Relaxed structures: Pt2GeSi

In Pt2GeSi, one Pt atom in 16 (next to 4 Ge, 4 Pt and 2 Si) was replaced by Fe or Cu. All runs used one cell of 32 atoms, in which the atoms and the lattice relaxed.

Pt2GeSi (Pmc21), relaxed in PBEsol:
{"group": "Pmc2_1", "cell": {"a": 3.665, "b": 6.011, "c": 5.65}, "sites": [["Ge", "2b", 0.5, 0.1603, 0.1809], ["Pt", "2a", 0, 0.0684, 0.5046], ["Pt", "2b", 0.5, 0.4499, 0.497], ["Si", "2a", 0, 0.337, 0.8174]]}

Fe substituting for Pt (next to 4 Ge, 4 Pt and 2 Si) in Pt2GeSi (Pmc21), 1 in 16, relaxed in PBEsol:
32
Lattice="0 6.0048 5.5966 0 -6.0284 5.6219 7.2549 -0.0118 5.6093" pbc="T T T"
Fe 0 0.358 2.807
Si 0 -1.904 3.725
Si 0 3.973 3.85
Ge 1.751 0.929 4.518
Pt 1.778 -2.728 5.614
Pt 0 -0.42 5.595
Pt 3.599 -0.403 5.586
Pt 1.821 3.315 5.637
Pt 0 5.624 5.606
Si 3.628 -4.01 6.619
Si 0 2.004 6.632
Si 3.627 2.006 6.607
Si 0 -4.093 6.751
Ge 1.814 -1.007 7.405
Ge 1.725 5.087 7.442
Ge 5.53 -0.93 7.454
Pt 3.631 -5.628 8.392
Pt 1.797 -3.35 8.423
Pt 5.446 -3.329 8.43
Pt 0 0.381 8.402
Pt 3.624 0.389 8.38
Pt 1.809 2.688 8.417
Pt 5.458 2.666 8.41
Si 3.626 -2.045 9.448
Si 3.629 3.972 9.435
Ge 5.504 0.917 10.127
Ge 5.435 -5.063 10.214
Ge 1.82 0.954 10.201
Pt 5.477 -2.74 11.223
Pt 3.656 -0.415 11.195
Pt 5.434 3.303 11.246
Ge 5.44 -1.019 13.015

Cu substituting for Pt (next to 4 Ge, 4 Pt and 2 Si) in Pt2GeSi (Pmc21), 1 in 16, relaxed in PBEsol:
32
Lattice="0 6.0045 5.622 0 -6.0102 5.6281 7.3208 -0.0029 5.6251" pbc="T T T"
Cu 0 0.448 2.845
Si 0 -2.019 3.807
Si 0 4.006 3.852
Ge 1.84 0.963 4.614
Pt 1.832 -2.693 5.627
Pt 0 -0.394 5.552
Pt 3.664 -0.407 5.604
Pt 1.829 3.32 5.632
Pt 0 5.654 5.647
Si 0 -3.992 6.661
Si 3.658 -3.987 6.654
Si 0 2.007 6.65
Si 3.663 2.02 6.651
Ge 1.847 -0.97 7.418
Ge 1.749 5.044 7.449
Ge 5.571 -0.963 7.452
Pt 3.612 -5.624 8.413
Pt 1.776 -3.333 8.446
Pt 5.467 -3.345 8.436
Pt 0 0.375 8.412
Pt 3.709 0.383 8.41
Pt 1.854 2.662 8.433
Pt 5.545 2.675 8.443
Si 3.647 -2.036 9.46
Si 3.674 3.971 9.457
Ge 5.48 -5.048 10.23
Ge 1.841 0.96 10.227
Ge 5.481 0.96 10.239
Pt 3.657 -0.41 11.229
Pt 5.489 -2.696 11.252
Pt 5.491 3.317 11.258
Ge 5.474 -0.973 13.043
